Relaxed structures: PbTiO3

In PbTiO3, one Pb atom in 8 was replaced by Sr or Rh. All runs used one cell of 40 atoms, in which the atoms and the lattice relaxed.

Sr substituting for Pb in PbTiO3 (P4mm), 1 in 8, relaxed in r2SCAN (VASP):
{"group": "I4mm", "cell": {"a": 11.011, "c": 8.398}, "sites": [["O", "8c", 0.1236, 0.1236, 0.3056], ["O", "8c", 0.1254, 0.1254, 0.8082], ["O", "8d", 0, 0.245, 0.0567], ["O", "8d", 0, 0.2484, 0.556], ["O", "16e", 0.1249, 0.375, 0.809], ["Pb", "2a", 0, 0, 0.5002], ["Pb", "4b", 0, 0.5, 0.496], ["Pb", "8c", 0.2497, 0.2497, 0.4975], ["Sr", "2a", 0, 0, 0.0186], ["Ti", "8d", 0, 0.2471, 0.768], ["Ti", "8d", 0, 0.251, 0.2684]]}

Sr substituting for Pb in PbTiO3 (P4mm), 1 in 8, relaxed in PBEsol (Quantum ESPRESSO):
{"group": "I4mm", "cell": {"a": 10.969, "c": 8.281}, "sites": [["O", "8c", 0.1236, 0.1236, 0.6953], ["O", "8c", 0.1252, 0.1252, 0.1918], ["O", "8d", 0, 0.2455, 0.9456], ["O", "8d", 0, 0.2485, 0.4457], ["O", "16e", 0.1249, 0.3749, 0.1914], ["Pb", "2a", 0, 0, 0.4981], ["Pb", "4b", 0, 0.5, 0.0015], ["Pb", "8c", 0.2494, 0.2494, 0.5002], ["Sr", "2a", 0, 0, 0.9813], ["Ti", "8d", 0, 0.2472, 0.2307], ["Ti", "8d", 0, 0.2511, 0.7309]]}
